Relaxed structures: AlBNAs

Biaxial strain was applied to AlBNAs in the (0001) plane. Positive strain is tensile. Indices refer to the conventional cell of the ordered crystal (R3m). The atoms and the rest of the lattice relaxed, so that the only stress is the imposed one.

AlBNAs (R3m), -0.75% biaxial strain in the (0001) plane, relaxed in PBEsol (Quantum ESPRESSO):
{"group": "R3m", "cell": {"a": 3.227, "c": 16.291}, "sites": [["Al", "3a", 0, 0, 0.0176], ["As", "3a", 0, 0, 0.8659], ["B", "3a", 0, 0, 0.4818], ["N", "3a", 0, 0, 0.3847]]}

AlBNAs (R3m), -1.5% biaxial strain in the (0001) plane, relaxed in PBEsol (Quantum ESPRESSO):
{"group": "R3m", "cell": {"a": 3.202, "c": 16.329}, "sites": [["Al", "3a", 0, 0, 0.9826], ["As", "3a", 0, 0, 0.134], ["B", "3a", 0, 0, 0.5183], ["N", "3a", 0, 0, 0.6151]]}

AlBNAs (R3m), -2.25% biaxial strain in the (0001) plane, relaxed in PBEsol (Quantum ESPRESSO):
{"group": "R3m", "cell": {"a": 3.178, "c": 16.375}, "sites": [["Al", "3a", 0, 0, 0.0172], ["As", "3a", 0, 0, 0.8662], ["B", "3a", 0, 0, 0.4814], ["N", "3a", 0, 0, 0.3851]]}

AlBNAs (R3m), -2.25% biaxial strain in the (0001) plane, other dimensions held, relaxed in PBEsol (Quantum ESPRESSO):
{"group": "R3m", "cell": {"a": 3.178, "c": 16.254}, "sites": [["Al", "3a", 0, 0, 0.0172], ["As", "3a", 0, 0, 0.8664], ["B", "3a", 0, 0, 0.4816], ["N", "3a", 0, 0, 0.3848]]}
